Relaxed structures: Ti2VSi2

Films of Ti2VSi2 with (100) faces were cut to different thicknesses. Each has the bulk's composition, and bare surfaces. Indices refer to the conventional cell of the ordered crystal (P4/mbm). The in-plane lattice was held at the bulk's, and all atoms relaxed.

Ti2VSi2 (P4/mbm), relaxed in PBEsol (GPAW):
{"group": "P4/mbm", "cell": {"a": 6.438, "c": 3.433}, "sites": [["Si", "4h", 0.1301, 0.3699, 0.5], ["Ti", "4g", 0.1719, 0.6719, 0], ["V", "2b", 0, 0, 0.5]]}

The (100) surface of Ti2VSi2 (P4/mbm), 6.4 Å film, spin-polarized, relaxed in PBEsol (GPAW):
10
Lattice="6.4385 0 0 0 3.4324 0 0 0 18.4277" pbc="T T F"
Ti 4.454 0 6.643
Si 2.38 1.716 6.64
V 6.4 1.716 7.63
Si 4.001 1.716 8.425
Ti 2.081 0 8.695
Ti 5.3 0 9.733
Si 0.782 1.716 10.002
V 3.181 1.716 10.798
Ti 1.235 0 11.784
Si 5.599 1.716 11.787

The (100) surface of Ti2VSi2 (P4/mbm), 6.4 Å film, spin-polarized, relaxed in r2SCAN (VASP) (doubtful):
10
Lattice="6.4479 0 0 0 3.4774 0 0 0 18.4277" pbc="T T F"
Ti 4.399 0 6.635
Si 2.427 1.739 6.641
V 6.406 1.739 7.603
Si 4.011 1.739 8.431
Ti 2.101 0 8.665
Ti 5.325 0 9.762
Si 0.787 1.739 9.997
V 3.182 1.739 10.825
Ti 1.175 0 11.793
Si 5.651 1.739 11.787

The (100) surface of Ti2VSi2 (P4/mbm), 9.6 Å film, spin-polarized, relaxed in PBEsol (GPAW):
15
Lattice="6.4385 0 0 0 3.4324 0 0 0 21.6436" pbc="T T F"
Ti 4.493 0 6.631
Si 2.41 1.716 6.626
V 6.426 1.716 7.636
Si 4.016 1.716 8.421
Ti 2.101 0 8.663
Ti 5.32 0 9.701
Si 0.848 1.716 9.988
V 3.219 1.716 10.822
Si 5.59 1.716 11.655
Ti 1.118 0 11.943
Ti 4.338 0 12.98
Si 2.422 1.716 13.223
V 0.013 1.716 14.008
Ti 1.945 0 15.012
Si 4.029 1.716 15.018

The (100) surface of Ti2VSi2 (P4/mbm), 9.6 Å film, spin-polarized, relaxed in r2SCAN (VASP) (doubtful):
15
Lattice="6.4479 0 0 0 3.4774 0 0 0 21.6436" pbc="T T F"
Ti 4.426 0 6.614
Si 2.435 1.739 6.613
V 6.417 1.739 7.601
Si 4.006 1.739 8.416
Ti 2.102 0 8.633
Ti 5.326 0 9.709
Si 0.844 1.739 9.991
V 3.224 1.739 10.822
Si 5.604 1.739 11.652
Ti 1.122 0 11.935
Ti 4.346 0 13.011
Si 2.442 1.739 13.227
V 0.031 1.739 14.042
Ti 2.022 0 15.03
Si 4.013 1.739 15.031

The (100) surface of Ti2VSi2 (P4/mbm), 12.9 Å film, spin-polarized, relaxed in PBEsol (GPAW):
20
Lattice="6.4385 0 0 0 3.4324 0 0 0 24.8596" pbc="T T F"
Ti 4.477 0 6.628
Si 2.398 1.716 6.619
V 6.41 1.716 7.63
Si 4 1.716 8.418
Ti 2.087 0 8.654
Ti 5.306 0 9.693
Si 0.836 1.716 9.979
V 3.209 1.716 10.825
Si 5.588 1.716 11.652
Ti 1.1 0 11.92
Ti 4.319 0 12.94
Si 2.369 1.716 13.207
V 6.428 1.716 14.034
Si 4.055 1.716 14.88
Ti 2.087 0 15.167
Ti 5.307 0 16.205
Si 0.781 1.716 16.441
V 3.191 1.716 17.229
Ti 1.258 0 18.232
Si 5.617 1.716 18.241

The (100) surface of Ti2VSi2 (P4/mbm), 12.9 Å film, spin-polarized, relaxed in r2SCAN (VASP) (doubtful):
20
Lattice="6.4479 0 0 0 3.4774 0 0 0 24.8596" pbc="T T F"
Ti 4.42 0 6.602
Si 2.428 1.739 6.605
V 6.413 1.739 7.589
Si 4.004 1.739 8.408
Ti 2.102 0 8.629
Ti 5.311 0 9.695
Si 0.837 1.739 9.974
V 3.22 1.739 10.816
Si 5.611 1.739 11.644
Ti 1.116 0 11.906
Ti 4.34 0 12.953
Si 2.387 1.739 13.216
V 6.444 1.739 14.044
Si 4.061 1.739 14.885
Ti 2.087 0 15.165
Ti 5.326 0 16.23
Si 0.78 1.739 16.452
V 3.19 1.739 17.271
Ti 1.196 0 18.258
Si 5.652 1.739 18.255
